Ta5MoC3N3 (P3m1)

Ta5MoC3N3 was modelled from Nb5MoC3N3 (P3m1; itself made from NbN by substitution) by replacing Nb by Ta.

We optimised the atoms and lattice with plane-wave PBEsol in GPAW, keeping the symmetry. For comparison we relaxed it with the machine-learned potential SevenNet-l3i5.

Computing times, on virtual CPUs of a shared server
Method | k-points | One run
PBEsol (GPAW) | 12×12×2 | 2.4 min on 8 CPUs
SevenNet-l3i5 | n/a | under 1 s on 1 CPU
One run is the wall time to compute the 12-atom cell from scratch, at fixed geometry with those k-points, plus any analysis of its bands, orbitals and charges, which differs between methods.

The density of states is a broadened average over interpolated bands, and can be 20% or more from the value at the Fermi level itself. The formation energy's elemental references include diamond-cubic C.

The crystal is trigonal (P3m1). Its primitive cell in POSCAR format:
Ta5MoC3N3
1.0
2.984 0 0
-1.492 2.5842 0
0 0 16.4136
C N Ta Mo
3 3 5 1
Direct
0 0 0.1675
0 0 0.4967
0 0 0.8331
0 0 0.0004
0 0 0.3359
0 0 0.666
0.6667 0.3333 0.2485
0.3333 0.6667 0.0857
0.6667 0.3333 0.5821
0.6667 0.3333 0.915
0.3333 0.6667 0.7513
0.3333 0.6667 0.4177

Property | Method and value
Formation energy (eV/atom) | PBEsol gives −0.824, SevenNet-l3i5 gives −0.718
Volume per atom (Å³) | PBEsol gives 10.55, SevenNet-l3i5 gives 10.92
Bulk modulus (GPa) | SevenNet-l3i5 gives 318
Density of states within 0.4 eV of E_F (states/eV per atom) | PBEsol gives 0.35

It has no band gap in PBEsol, and the states at the Fermi level are mainly Ta d.

At 0 K, SevenNet-l3i5 finds no imaginary vibration in a supercell of 48 atoms.